Relaxed structures: KEuSiS4

One point defect at a time was put into KEuSiS4: Si vacancy; S vacancy (site 1 of 3). The perfect cell has 28 atoms. Its lattice was held, and the atoms relaxed.

KEuSiS4 (P21/m), spin-polarized, relaxed in PBEsol:
{"group": "P2_1/m", "cell": {"a": 6.591, "b": 6.099, "c": 8.767, "beta": 106.89}, "sites": [["Eu", "2e", 0.2623, 0.75, 0.9465], ["K", "2e", 0.2261, 0.75, 0.4385], ["S", "2e", 0.0835, 0.25, 0.3349], ["S", "2e", 0.1029, 0.25, 0.9367], ["S", "4f", 0.4971, 0.0097, 0.7744], ["Si", "2e", 0.2755, 0.25, 0.1821]]}

A neutral Si vacancy in KEuSiS4 (P21/m), 28-atom cell, spin-polarized, relaxed in PBEsol:
27
Lattice="-6.5912 6.0991 0.0579 -6.5912 -6.0991 0.0579 4.1171 0 8.3531" pbc="T T T"
S -7.15 -1.525 0.22
Eu -1.832 1.737 0.327
Eu -8.423 1.313 0.385
S -7.686 4.574 0.503
Si -5.174 -4.598 1.588
Si -5.174 1.549 1.588
S -3.741 -3.081 2.003
S -10.401 -0.111 2.017
S -3.741 0.032 2.003
S -3.81 3.161 1.959
S -6.897 -4.574 2.782
S -6.897 1.524 2.782
K -6.28 -1.525 3.56
K -6.107 4.574 3.748
K -2.806 -4.544 4.806
K -2.806 1.495 4.806
S -2.244 4.574 5.546
S 1.381 0.18 6.38
S -5.21 2.869 6.438
S -5.453 -2.553 6.466
S -5.453 -0.496 6.466
S -2.477 -1.525 6.592
Si -3.944 4.574 6.751
S -1.542 -4.657 7.883
S -1.542 1.607 7.883
Eu -7.451 -1.525 8.096
Eu -0.212 -1.525 8.088

A neutral S vacancy (site 1 of 3) in KEuSiS4 (P21/m), 28-atom cell, spin-polarized, relaxed in PBEsol:
27
Lattice="-6.5912 6.0991 0.0579 -6.5912 -6.0991 0.0579 4.1171 0 8.3531" pbc="T T T"
Eu -1.896 1.772 0.547
S -7.41 -1.525 0.552
Eu -8.487 1.277 0.605
Si -5.193 -4.622 1.607
Si -5.193 1.573 1.607
S -3.821 -3.017 1.793
S -3.821 -0.033 1.793
S -10.474 -0.109 2.122
S -3.883 3.159 2.064
S -6.842 -4.538 2.917
S -6.842 1.488 2.917
K -5.999 -1.525 3.691
K -6.31 4.574 3.711
K -2.886 -4.51 4.726
K -2.886 1.46 4.726
S -8.73 -1.525 5.636
S -2.21 -1.525 5.57
Si -3.988 4.574 6.401
S -5.245 -3.1 6.535
S -5.245 0.05 6.535
S 1.45 0.132 6.584
S -5.141 2.917 6.642
Si -3.884 -1.525 6.844
Eu -0.58 -1.525 7.914
S -1.749 -4.902 7.958
S -1.749 1.853 7.958
Eu -7.074 -1.525 8.066
